Relaxed structures: LiC12

In LiC12, every Li atom was replaced by Na, Zn, Ag or Au. Each began in the structure of LiC12, and the atoms and the lattice relaxed within its symmetry.

LiC12 (P6/mmm), relaxed in rev-vdW-DF2 (VASP):
{"group": "P6/mmm", "cell": {"a": 4.295, "c": 6.937}, "sites": [["C", "12n", 0, 0.3332, 0.2687], ["Li", "1a", 0, 0, 0]]}

NaC12 (P6/mmm), relaxed in rev-vdW-DF2 (VASP):
{"group": "P6/mmm", "cell": {"a": 4.299, "c": 7.672}, "sites": [["C", "12n", 0, 0.3334, 0.293], ["Na", "1a", 0, 0, 0]]}

ZnC12 (P6/mmm), held on the lattice of LiC12, relaxed in rev-vdW-DF2 (VASP) (doubtful):
{"group": "P6/mmm", "cell": {"a": 4.296, "c": 6.924}, "sites": [["C", "12n", 0, 0.3345, 0.2929], ["Zn", "1a", 0, 0, 0]]}
